Tetragonal V3Mo2 from first principles

V3Mo2 was derived from Ti3Mo2 (I4/mmm) by replacing Ti by V.

The DFT code relaxed the cell in r2SCAN, with the DFT code's soft PAW datasets, plane waves to 500 eV, Gaussian smearing of 0.1 eV. A copy was also relaxed with the hybrid HSE06.

Computing times, on virtual CPUs of a shared AMD EPYC server
Method | k-points | One run
r2SCAN | 11×11×11 | 43 s on 1 CPU
r2SCAN+D3(BJ) | 11×11×11 | 24 s on 1 CPU
HSE12+SOC | 9×9×9 | 2.2 min on 16 CPUs
HSE06 | 9×9×9 | 34 s on 6 CPUs
PBEsol+DMFT (w2dynamics) | 14×14×14 | not given
One run is the wall time to compute the 5-atom cell from scratch, at fixed geometry with those k-points, plus any analysis of its bands, orbitals and charges, which differs between methods. DMFT's k-points and times are for primitive cells, which can have fewer atoms, and one run covers its bands and all the iterations of its loop.

The plasma energy is the unscreened one, from the bands' slopes on the Fermi surface, which was sampled on a fine grid of its own, and not on the k-mesh. It is not the plasmon's energy, which is shifted by transitions between bands. Among metals that have been measured, Drude fits to optical data mostly come within 10% of such values for simple and noble metals. They are up to about 40% lower for transition metals and their compounds, and lower still for strongly correlated ones. The mean over directions is a root mean square. The resistivity is only the part that phonons cause in a perfect, ordered crystal, by the Boltzmann equation with harmonic phonons and no thermal expansion. In tests, half of 74 compounds measured 1.1 to 2 times r2SCAN's value, or 1.2 to 2.1 times PBEsol's, in part from their defects. A quarter measured more, carbides often several times as much, and a few about a third less than was computed. The mean over directions is the inverse of the mean conductivity, and is near a polycrystal's value. HSE06 tends to make a metal's bands too wide and its moments too large, so a GGA is often nearer to measurement.

The crystal is tetragonal (I4/mmm). Its primitive cell in POSCAR format:
V3Mo2
1.0
0 -3.0492 0
-3.0492 0 0
1.5246 -1.5246 -7.5726
V Mo
3 2
Direct
0 0 0
0.1999 0.8001 0.6003
0.8001 0.1999 0.3997
0.3985 0.6015 0.203
0.6015 0.3985 0.797

At 0 K, r2SCAN finds no imaginary vibration in a supercell of 320 atoms.

Property | r2SCAN | HSE06
Formation energy (eV/atom) | −0.112 | −0.113
Volume per atom (Å³) | 14.08 | 13.85
Resistivity from phonons at 300 K (mean over directions), in μΩ cm | 13.6 | n/a
Drude plasma energy (mean over directions), in eV | 6.90 | n/a

It has no band gap in r2SCAN, and the states at the Fermi level are mainly V d and Mo d. It has none in HSE12+SOC or HSE06 either. PBEsol in a DFT program disagrees on the resistivity from phonons at 300 K (mean over directions), giving 10.1 μΩ cm. Dynamical mean-field theory (PBEsol+DMFT in w2dynamics; U = 3.2 eV and J = 0.53 eV on Mo d; U = 4.9 eV and J = 0.64 eV on V d) describes the paramagnet at 600 K. Such results depend on U and J. The paramagnet is a Fermi liquid. It has a mass enhancement of 1.2 and no large unscreened d moment.